Relaxed structures: Ba2Nb5O9

The amount of Hf in Ba2Nb5O9 was varied, by putting it in place of one Nb atom (4-fold site) in cells of 32 and 16 atoms. In each cell the atoms and the lattice relaxed.

Hf substituting for Nb (4-fold site) in Ba2Nb5O9 (P4/mmm), 10% Hf, relaxed in r2SCAN:
{"group": "Fmmm", "cell": {"a": 8.37, "b": 8.39, "c": 24.535}, "sites": [["Ba", "16n", 0.249, 0, 0.3343], ["Hf", "4b", 0, 0, 0.5], ["Nb", "4a", 0, 0, 0], ["Nb", "8c", 0, 0.25, 0.25], ["Nb", "8e", 0.25, 0.25, 0], ["Nb", "16m", 0, 0.2489, 0.0821], ["O", "8f", 0.25, 0.25, 0.25], ["O", "8g", 0.2472, 0, 0], ["O", "8i", 0, 0, 0.0863], ["O", "8i", 0, 0, 0.2503], ["O", "8i", 0, 0, 0.4122], ["O", "16j", 0.25, 0.25, 0.0865], ["O", "16m", 0, 0.2492, 0.1699]]}

Hf substituting for Nb (4-fold site) in Ba2Nb5O9 (P4/mmm), 10% Hf, relaxed in PBEsol:
{"group": "Fmmm", "cell": {"a": 8.321, "b": 8.327, "c": 24.39}, "sites": [["Ba", "16n", 0.2489, 0, 0.334], ["Hf", "4b", 0, 0, 0.5], ["Nb", "4a", 0, 0, 0], ["Nb", "8c", 0, 0.25, 0.25], ["Nb", "8e", 0.25, 0.25, 0], ["Nb", "16m", 0, 0.249, 0.0828], ["O", "8f", 0.25, 0.25, 0.25], ["O", "8g", 0.2469, 0, 0], ["O", "8i", 0, 0, 0.0864], ["O", "8i", 0, 0, 0.2504], ["O", "8i", 0, 0, 0.4118], ["O", "16j", 0.25, 0.25, 0.0865], ["O", "16m", 0, 0.2491, 0.1694]]}

Hf substituting for Nb (4-fold site) in Ba2Nb5O9 (P4/mmm), 10% Hf, relaxed in HSE06:
{"group": "Fmmm", "cell": {"a": 8.335, "b": 8.36, "c": 24.449}, "sites": [["Ba", "16n", 0.2488, 0, 0.3345], ["Hf", "4b", 0, 0, 0.5], ["Nb", "4a", 0, 0, 0], ["Nb", "8c", 0, 0.25, 0.25], ["Nb", "8e", 0.25, 0.25, 0], ["Nb", "16m", 0, 0.2488, 0.0817], ["O", "8f", 0.25, 0.25, 0.25], ["O", "8g", 0.2466, 0, 0], ["O", "8i", 0, 0, 0.0861], ["O", "8i", 0, 0, 0.2504], ["O", "8i", 0, 0, 0.412], ["O", "16j", 0.25, 0.25, 0.0863], ["O", "16m", 0, 0.2489, 0.1705]]}

Hf substituting for Nb (4-fold site) in Ba2Nb5O9 (P4/mmm), 20% Hf, relaxed in r2SCAN:
16
Lattice="4.2087 0 0 0 4.196 0 0 0 12.2789" pbc="T T T"
O 2.104 0 0
O 0 2.098 0
Nb 2.104 2.098 0
O 2.104 2.098 1.958
Ba 0 0 2.075
O 2.104 0 4.011
O 0 2.098 3.981
Nb 2.104 2.098 4.113
O 0 0 6.139
Nb 2.104 0 6.139
Hf 0 2.098 6.139
Nb 2.104 2.098 8.166
O 2.104 0 8.268
O 0 2.098 8.298
Ba 0 0 10.204
O 2.104 2.098 10.321

Hf substituting for Nb (4-fold site) in Ba2Nb5O9 (P4/mmm), 20% Hf, relaxed in PBEsol:
16
Lattice="4.1707 0 0 0 4.172 0 0 0 12.2196" pbc="T T T"
O 2.085 0 0
O 0 2.086 0
Nb 2.085 2.086 0
O 2.085 2.086 1.962
Ba 0 0 2.06
O 2.085 0 3.991
O 0 2.086 3.952
Nb 2.085 2.086 4.071
O 0 0 6.11
Nb 2.085 0 6.11
Hf 0 2.086 6.11
Nb 2.085 2.086 8.149
O 2.085 0 8.228
O 0 2.086 8.268
Ba 0 0 10.16
O 2.085 2.086 10.258

Hf substituting for Nb (4-fold site) in Ba2Nb5O9 (P4/mmm), 20% Hf, relaxed in HSE06:
16
Lattice="4.1972 0 0 0 4.1813 0 0 0 12.2317" pbc="T T T"
O 2.099 0 0
O 0 2.091 0
Nb 2.099 2.091 0
O 2.099 2.091 1.937
Ba 0 0 2.077
O 2.099 0 4.001
O 0 2.091 3.961
Nb 2.099 2.091 4.105
O 0 0 6.116
Nb 2.099 0 6.116
Hf 0 2.091 6.116
Nb 2.099 2.091 8.126
O 2.099 0 8.231
O 0 2.091 8.27
Ba 0 0 10.155
O 2.099 2.091 10.295
